Zn2Pb3S3Se2 (R-3m)

This crystal was derived from Mg2Pb3S3Se2 (R-3m; itself made from PbS by substitution) by replacing Mg by Zn.

Structure relaxed by r2SCAN in the program VASP. Also run on that structure: the hybrid HSE06 (VASP). Relaxed separately: PBEsol (VASP).

Computing times, on virtual CPUs of a shared Intel Xeon server
Method | k-points | One run
r2SCAN (VASP) | 7×7×7 | 4 min on 8 CPUs
PBEsol (VASP) | 7×7×7 | 2.6 min on 2 CPUs
HSE06 (VASP) | 4×4×4 | 16 min on 16 CPUs
One run is the wall time to compute the 10-atom cell from scratch, at fixed geometry with those k-points, plus any analysis of its bands, orbitals and charges, which differs between methods.

A machine-learned potential finds that this structure, once disturbed, distorts and gains at least 59 meV per atom. Spin-orbit coupling is left out of the properties listed below, though the crystal holds Pb. The formation energy's elemental references include the S8 molecule. Optical values are for the mean permittivity over polarisations, from direct transitions, broadened by 0.1 eV or more, and lack excitons, local fields and phonons. They have a k-mesh of their own (10×10×10), which can leave them a few per cent off. For HSE06 they come from the transitions of r2SCAN, all moved by the difference between the direct gaps, which can jump by a few tenths of an eV where that gap changes its k-point or its bands. The onset of absorption is not the band gap. In tests on known crystals, it was typically 23% too low in PBEsol and 8% too low in r2SCAN, but 9% too high with the hybrid HSE06.

Property | Method and value
Band gap (eV) | r2SCAN gives 0.34, HSE06 gives 0.58, PBEsol gives 0.00
Formation energy (eV/atom) | r2SCAN gives −0.586, PBEsol gives −0.470
Volume per atom (Å³) | r2SCAN gives 23.20, PBEsol gives 22.45
Onset of strong absorption (10 per μm), in eV | r2SCAN gives 1.87, HSE06 gives 2.01
Reflectance at 589 nm (%) | r2SCAN gives 44.9, HSE06 gives 43.9, PBEsol gives 49.1
Refractive index at 589 nm | r2SCAN gives 4.83, HSE06 gives 4.81, PBEsol gives 4.88

In r2SCAN the valence edge is mainly S p, Se p and Pb s; the conduction edge is mainly Pb p and Zn s.

At 0 K, the machine-learned potential PET-OMat-S finds it unstable against strain.

data_Zn2Pb3S3Se2
_symmetry_space_group_name_H-M 'R-3m'
_symmetry_Int_Tables_number 166
_cell_length_a 4
_cell_length_b 4
_cell_length_c 50.209
_cell_angle_alpha 90
_cell_angle_beta 90
_cell_angle_gamma 120
loop_
_atom_site_label
_atom_site_fract_x
_atom_site_fract_y
_atom_site_fract_z
Zn1 0 0 0.3965
S1 0 0 0.5
S2 0 0 0.2964
Se1 0 0 0.0909
Pb1 0 0 0.2027
Pb2 0 0 0

Zn has 3 S at 2.66 and 3 Se at 2.70 Å.